Computed properties of ReSnTeS2Se (Cm)

This crystal was derived from NbSnS3Se (Pm; itself made from SnS2 by substitution) by replacing 33.3% of the S by Te in an ordered pattern, then replacing Nb by Re.

Method
Our DFT code relaxed the cell in r2SCAN+rVV10, with our DFT code's soft PAW datasets, plane waves to 500 eV, Gaussian smearing of 0.1 eV. That geometry also served for the hybrid HSE06 (our DFT code). A copy was also relaxed with rVV10 (our DFT code).

Computing times, on virtual CPUs of a shared AMD EPYC server
Method | k-points | One run
r2SCAN+rVV10 (our DFT code) | 5×5×5 | 2 min on 2 CPUs
r2SCAN+rVV10 (VASP) | 5×5×5 | not given
rVV10 (our DFT code) | 5×5×5 | 2.3 min on 1 CPU
r2SCAN (our DFT code) | 5×5×5 | 1.7 min on 1 CPU
OFR2 (VASP) | 5×5×5 | not given
HSE03 (our DFT code) | 3×3×3 | 85 s on 2 CPUs
HSE06 (our DFT code) | 5×5×5 | 3.5 min on 8 CPUs
One run is the wall time to compute the 12-atom cell from scratch, at fixed geometry with those k-points, plus any analysis of its bands, orbitals and charges, which differs between methods.

The formation energy's elemental references include the S8 molecule. HSE06 tends to make a metal's bands too wide and its moments too large, so a GGA is often nearer to measurement. The density of states is a broadened average over interpolated bands, and can be 20% or more from the value at the Fermi level itself.

Properties
Property | r2SCAN+rVV10 | HSE06 | rVV10
Formation energy (eV/atom) | −0.335 | n/a | −0.277
Volume per atom (Å³) | 23.66 | n/a | 24.89
Density of states within 0.4 eV of E_F (states/eV per atom) | 0.37 | 0.28 | 0.41

It has no band gap in r2SCAN+rVV10. It has none in HSE06 either.

Structure
The crystal is monoclinic (Cm). Its primitive cell in POSCAR format:
ReSnTeS2Se
1.0
-5.9904 -3.5174 0.0591
5.9904 -3.5174 -0.0591
-0.0485 -3.5174 6.7384
S Te Se Re Sn
4 2 2 2 2
Direct
0.2474 0.0141 0.7075
0.7784 0.5451 0.7075
0.2164 0.4165 0.8671
0.7807 0.5487 0.1707
0.6917 0.9965 0.8118
0.3211 0.0507 0.1282
0.7262 0.9723 0.2891
0.2386 0.4847 0.2891
0.9457 0.9549 0.0024
0.5427 0.5518 0.0024
0.4885 0.4764 0.535
0.0226 0.9883 0.4891